Relaxed structures: Hf2Se

In Hf2Se, every Hf atom was replaced by Ti or Sn. Each began in the structure of Hf2Se, and the atoms and the lattice relaxed within its symmetry.

Hf2Se (P63/mmc), relaxed in r2SCAN (our DFT code):
{"group": "P6_3/mmc", "cell": {"a": 3.444, "c": 12.198}, "sites": [["Hf", "4f", "1/3", "2/3", 0.094], ["Se", "2b", 0, 0, 0.25]]}

Hf2Se (P63/mmc), relaxed in PBEsol (our DFT code):
{"group": "P6_3/mmc", "cell": {"a": 3.399, "c": 12.166}, "sites": [["Hf", "4f", "1/3", "2/3", 0.0943], ["Se", "2b", 0, 0, 0.25]]}

Hf2Se (P63/mmc), relaxed in AM05 (VASP):
{"group": "P6_3/mmc", "cell": {"a": 3.389, "c": 12.16}, "sites": [["Hf", "4f", "1/3", "2/3", 0.0945], ["Se", "2b", 0, 0, 0.25]]}

Hf2Se (P63/mmc), relaxed in optPBE-vdW (VASP):
{"group": "P6_3/mmc", "cell": {"a": 3.455, "c": 12.333}, "sites": [["Hf", "4f", "1/3", "2/3", 0.093], ["Se", "2b", 0, 0, 0.25]]}

Hf2Se (P63/mmc), relaxed in r2SCAN+SOC (our DFT code):
{"group": "P6_3/mmc", "cell": {"a": 3.44, "c": 12.181}, "sites": [["Hf", "4f", "1/3", "2/3", 0.0941], ["Se", "2b", 0, 0, 0.25]]}

Hf2Se (P63/mmc), relaxed in HSE06 (our DFT code):
{"group": "P6_3/mmc", "cell": {"a": 3.441, "c": 12.212}, "sites": [["Hf", "4f", "1/3", "2/3", 0.0945], ["Se", "2b", 0, 0, 0.25]]}

Hf2Se (P63/mmc), relaxed in HSEsol (our DFT code):
{"group": "P6_3/mmc", "cell": {"a": 3.411, "c": 12.116}, "sites": [["Hf", "4f", "1/3", "2/3", 0.0947], ["Se", "2b", 0, 0, 0.25]]}

Hf2Se (P63/mmc), relaxed in optB88-vdW (CP2K):
{"group": "P6_3/mmc", "cell": {"a": 3.453, "c": 12.293}, "sites": [["Hf", "4f", "1/3", "2/3", 0.0927], ["Se", "2b", 0, 0, 0.25]]}

Ti2Se (P63/mmc), relaxed in r2SCAN (our DFT code):
{"group": "P6_3/mmc", "cell": {"a": 3.284, "c": 11.271}, "sites": [["Se", "2b", 0, 0, 0.25], ["Ti", "4f", "1/3", "2/3", 0.0931]]}

Ti2Se (P63/mmc), relaxed in PBEsol (our DFT code):
{"group": "P6_3/mmc", "cell": {"a": 3.233, "c": 11.229}, "sites": [["Se", "2b", 0, 0, 0.25], ["Ti", "4f", "1/3", "2/3", 0.093]]}

Ti2Se (P63/mmc), relaxed in AM05 (VASP):
{"group": "P6_3/mmc", "cell": {"a": 3.226, "c": 11.241}, "sites": [["Se", "2b", 0, 0, 0.25], ["Ti", "4f", "1/3", "2/3", 0.0931]]}

Ti2Se (P63/mmc), relaxed in optPBE-vdW (VASP):
{"group": "P6_3/mmc", "cell": {"a": 3.299, "c": 11.379}, "sites": [["Se", "2b", 0, 0, 0.25], ["Ti", "4f", "1/3", "2/3", 0.092]]}

Ti2Se (P63/mmc), relaxed in r2SCAN+SOC (our DFT code):
{"group": "P6_3/mmc", "cell": {"a": 3.284, "c": 11.271}, "sites": [["Se", "2b", 0, 0, 0.25], ["Ti", "4f", "1/3", "2/3", 0.0931]]}

Ti2Se (P63/mmc), relaxed in HSEsol (our DFT code):
{"group": "P6_3/mmc", "cell": {"a": 3.222, "c": 11.152}, "sites": [["Se", "2b", 0, 0, 0.25], ["Ti", "4f", "1/3", "2/3", 0.0928]]}

Ti2Se (P63/mmc), relaxed in optB88-vdW (CP2K):
{"group": "P6_3/mmc", "cell": {"a": 3.301, "c": 11.32}, "sites": [["Se", "2b", 0, 0, 0.25], ["Ti", "4f", "1/3", "2/3", 0.0917]]}

Sn2Se (P63/mmc), unstable to distortion according to a learned potential, relaxed in r2SCAN (our DFT code):
{"group": "P6_3/mmc", "cell": {"a": 3.775, "c": 12.903}, "sites": [["Se", "2b", 0, 0, 0.25], ["Sn", "4f", "1/3", "2/3", 0.0951]]}

Sn2Se (P63/mmc), unstable to distortion according to a learned potential, relaxed in PBEsol (our DFT code):
{"group": "P6_3/mmc", "cell": {"a": 3.664, "c": 13.192}, "sites": [["Se", "2b", 0, 0, 0.25], ["Sn", "4f", "1/3", "2/3", 0.0975]]}

Sn2Se (P63/mmc), unstable to distortion according to a learned potential, relaxed in AM05 (VASP):
{"group": "P6_3/mmc", "cell": {"a": 3.657, "c": 13.245}, "sites": [["Se", "2b", 0, 0, 0.25], ["Sn", "4f", "1/3", "2/3", 0.0978]]}

Sn2Se (P63/mmc), unstable to distortion according to a learned potential, relaxed in optPBE-vdW (VASP):
{"group": "P6_3/mmc", "cell": {"a": 3.79, "c": 13.44}, "sites": [["Se", "2b", 0, 0, 0.25], ["Sn", "4f", "1/3", "2/3", 0.0982]]}

Sn2Se (P63/mmc), unstable to distortion according to a learned potential, relaxed in r2SCAN+SOC (our DFT code):
{"group": "P6_3/mmc", "cell": {"a": 3.783, "c": 12.859}, "sites": [["Se", "2b", 0, 0, 0.25], ["Sn", "4f", "1/3", "2/3", 0.0947]]}

Sn2Se (P63/mmc), unstable to distortion according to a learned potential, relaxed in HSE06 (our DFT code):
{"group": "P6_3/mmc", "cell": {"a": 3.675, "c": 13.475}, "sites": [["Se", "2b", 0, 0, 0.25], ["Sn", "4f", "1/3", "2/3", 0.1]]}

Sn2Se (P63/mmc), unstable to distortion according to a learned potential, relaxed in HSEsol (our DFT code):
{"group": "P6_3/mmc", "cell": {"a": 3.627, "c": 13.356}, "sites": [["Se", "2b", 0, 0, 0.25], ["Sn", "4f", "1/3", "2/3", 0.0996]]}

Sn2Se (P63/mmc), unstable to distortion according to a learned potential, relaxed in optB88-vdW (CP2K):
{"group": "P6_3/mmc", "cell": {"a": 3.853, "c": 13.518}, "sites": [["Se", "2b", 0, 0, 0.25], ["Sn", "4f", "1/3", "2/3", 0.099]]}

Ti2Se (P63/mmc), held on the lattice of Hf2Se, relaxed in r2SCAN (our DFT code):
{"group": "P6_3/mmc", "cell": {"a": 3.444, "c": 12.198}, "sites": [["Se", "2b", 0, 0, 0.25], ["Ti", "4f", "1/3", "2/3", 0.0936]]}

Ti2Se (P63/mmc), held on the lattice of Hf2Se, relaxed in PBEsol (our DFT code):
{"group": "P6_3/mmc", "cell": {"a": 3.399, "c": 12.166}, "sites": [["Se", "2b", 0, 0, 0.25], ["Ti", "4f", "1/3", "2/3", 0.094]]}

Ti2Se (P63/mmc), held on the lattice of Hf2Se, relaxed in AM05 (VASP):
{"group": "P6_3/mmc", "cell": {"a": 3.389, "c": 12.16}, "sites": [["Se", "2b", 0, 0, 0.25], ["Ti", "4f", "1/3", "2/3", 0.0942]]}

Ti2Se (P63/mmc), held on the lattice of Hf2Se, relaxed in optPBE-vdW (VASP):
{"group": "P6_3/mmc", "cell": {"a": 3.455, "c": 12.333}, "sites": [["Se", "2b", 0, 0, 0.25], ["Ti", "4f", "1/3", "2/3", 0.0923]]}

Ti2Se (P63/mmc), held on the lattice of Hf2Se, relaxed in r2SCAN+SOC (our DFT code):
{"group": "P6_3/mmc", "cell": {"a": 3.44, "c": 12.182}, "sites": [["Se", "2b", 0, 0, 0.25], ["Ti", "4f", "1/3", "2/3", 0.0936]]}

Ti2Se (P63/mmc), held on the lattice of Hf2Se, relaxed in HSEsol (our DFT code):
{"group": "P6_3/mmc", "cell": {"a": 3.411, "c": 12.114}, "sites": [["Se", "2b", 0, 0, 0.25], ["Ti", "4f", "1/3", "2/3", 0.0931]]}

Ti2Se (P63/mmc), held on the lattice of Hf2Se, relaxed in optB88-vdW (CP2K):
{"group": "P6_3/mmc", "cell": {"a": 3.453, "c": 12.294}, "sites": [["Se", "2b", 0, 0, 0.25], ["Ti", "4f", "1/3", "2/3", 0.0918]]}
